Relaxed structures: Nb4Mo3Ru

Biaxial strain was applied to Nb4Mo3Ru in the (001) plane. Positive strain is tensile. Indices refer to the conventional cell of the ordered crystal (Pmmm). On the cubic axes of the simpler crystal in which Mo and Ru aren't told apart, (001) is of the type {110}. The atoms and the rest of the lattice relaxed, so that the only stress is the imposed one.

Nb4Mo3Ru (Pmmm), relaxed in PBEsol (GPAW):
{"group": "Pmmm", "cell": {"a": 3.173, "b": 4.497, "c": 8.997}, "sites": [["Mo", "1f", 0.5, 0.5, 0], ["Mo", "2s", 0.5, 0, 0.2538], ["Nb", "1a", 0, 0, 0], ["Nb", "1c", 0, 0, 0.5], ["Nb", "2r", 0, 0.5, 0.2512], ["Ru", "1h", 0.5, 0.5, 0.5]]}

Nb4Mo3Ru (Pmmm), -1% biaxial strain in the (001) plane, relaxed in r2SCAN (VASP):
{"group": "Pmmm", "cell": {"a": 3.166, "b": 4.489, "c": 9.17}, "sites": [["Mo", "1f", 0.5, 0.5, 0], ["Mo", "2s", 0.5, 0, 0.2542], ["Nb", "1a", 0, 0, 0], ["Nb", "1c", 0, 0, 0.5], ["Nb", "2r", 0, 0.5, 0.2513], ["Ru", "1h", 0.5, 0.5, 0.5]]}

Nb4Mo3Ru (Pmmm), -1% biaxial strain in the (001) plane, relaxed in PBEsol (GPAW):
{"group": "Pmmm", "cell": {"a": 3.141, "b": 4.452, "c": 9.085}, "sites": [["Mo", "1f", 0.5, 0.5, 0], ["Mo", "2s", 0.5, 0, 0.2539], ["Nb", "1a", 0, 0, 0], ["Nb", "1c", 0, 0, 0.5], ["Nb", "2r", 0, 0.5, 0.2512], ["Ru", "1h", 0.5, 0.5, 0.5]]}

Nb4Mo3Ru (Pmmm), +1% biaxial strain in the (001) plane, relaxed in r2SCAN (VASP):
{"group": "Pmmm", "cell": {"a": 3.23, "b": 4.58, "c": 8.99}, "sites": [["Mo", "1f", 0.5, 0.5, 0], ["Mo", "2s", 0.5, 0, 0.2538], ["Nb", "1a", 0, 0, 0], ["Nb", "1c", 0, 0, 0.5], ["Nb", "2r", 0, 0.5, 0.2514], ["Ru", "1h", 0.5, 0.5, 0.5]]}

Nb4Mo3Ru (Pmmm), +1% biaxial strain in the (001) plane, relaxed in PBEsol (GPAW):
{"group": "Pmmm", "cell": {"a": 3.204, "b": 4.542, "c": 8.912}, "sites": [["Mo", "1f", 0.5, 0.5, 0], ["Mo", "2s", 0.5, 0, 0.2535], ["Nb", "1a", 0, 0, 0], ["Nb", "1c", 0, 0, 0.5], ["Nb", "2r", 0, 0.5, 0.2513], ["Ru", "1h", 0.5, 0.5, 0.5]]}

Nb4Mo3Ru (Pmmm), +2% biaxial strain in the (001) plane, relaxed in r2SCAN (VASP):
{"group": "Pmmm", "cell": {"a": 3.262, "b": 4.625, "c": 8.898}, "sites": [["Mo", "1f", 0.5, 0.5, 0], ["Mo", "2s", 0.5, 0, 0.2533], ["Nb", "1a", 0, 0, 0], ["Nb", "1c", 0, 0, 0.5], ["Nb", "2r", 0, 0.5, 0.2514], ["Ru", "1h", 0.5, 0.5, 0.5]]}

Nb4Mo3Ru (Pmmm), +2% biaxial strain in the (001) plane, relaxed in PBEsol (GPAW):
{"group": "Pmmm", "cell": {"a": 3.236, "b": 4.587, "c": 8.823}, "sites": [["Mo", "1f", 0.5, 0.5, 0], ["Mo", "2s", 0.5, 0, 0.2531], ["Nb", "1a", 0, 0, 0], ["Nb", "1c", 0, 0, 0.5], ["Nb", "2r", 0, 0.5, 0.2513], ["Ru", "1h", 0.5, 0.5, 0.5]]}

Nb4Mo3Ru (Pmmm), +2% biaxial strain in the (001) plane, other dimensions held, relaxed in r2SCAN (VASP):
{"group": "Pmmm", "cell": {"a": 3.262, "b": 4.625, "c": 9.079}, "sites": [["Mo", "1f", 0.5, 0.5, 0], ["Mo", "2s", 0.5, 0, 0.2539], ["Nb", "1a", 0, 0, 0], ["Nb", "1c", 0, 0, 0.5], ["Nb", "2r", 0, 0.5, 0.2515], ["Ru", "1h", 0.5, 0.5, 0.5]]}

Nb4Mo3Ru (Pmmm), +2% biaxial strain in the (001) plane, other dimensions held, relaxed in PBEsol (GPAW):
{"group": "Pmmm", "cell": {"a": 3.236, "b": 4.587, "c": 8.998}, "sites": [["Mo", "1f", 0.5, 0.5, 0], ["Mo", "2s", 0.5, 0, 0.2535], ["Nb", "1a", 0, 0, 0], ["Nb", "1c", 0, 0, 0.5], ["Nb", "2r", 0, 0.5, 0.2514], ["Ru", "1h", 0.5, 0.5, 0.5]]}
